Relaxed structures: Sn5Sb

Shear strain was applied to Sn5Sb between [010] and [100]. The strain is the decrease of the right angle between them, in hundredths of a radian. Only the atoms relaxed in the strained cells.

Sn5Sb (Cm), +1.12% shear strain between [010] and [100], relaxed in PBE (VASP):
6
Lattice="-3.0023 3.3474 -0.0011 3.04 3.3812 -0.0011 -0.0118 -2.11 -8.4553" pbc="T T T"
Sb 0.022 4.571 -8.398
Sn 0 0.893 -7.823
Sn 0.023 3.097 -5.562
Sn 0.002 -0.613 -4.997
Sn 0.005 1.469 -2.752
Sn 0.026 4.539 -2.182

Sn5Sb (Cm), +2.25% shear strain between [010] and [100], relaxed in PBE (VASP):
6
Lattice="-2.9833 3.3304 -0.0011 3.059 3.3983 -0.0011 -0.0238 -2.11 -8.4553" pbc="T T T"
Sb 0.045 4.572 -8.398
Sn 0 0.892 -7.822
Sn 0.046 3.097 -5.562
Sn 0.006 -0.613 -4.998
Sn 0.01 1.469 -2.752
Sn 0.051 4.539 -2.183

Sn5Sb (Cm), +3.38% shear strain between [010] and [100], relaxed in PBE (VASP):
6
Lattice="-2.9643 3.3133 -0.0011 3.0781 3.4153 -0.0011 -0.0357 -2.11 -8.4553" pbc="T T T"
Sb 0.066 4.572 -8.397
Sn 0 0.891 -7.823
Sn 0.07 3.096 -5.562
Sn 0.01 -0.612 -4.998
Sn 0.014 1.468 -2.751
Sn 0.076 4.539 -2.183
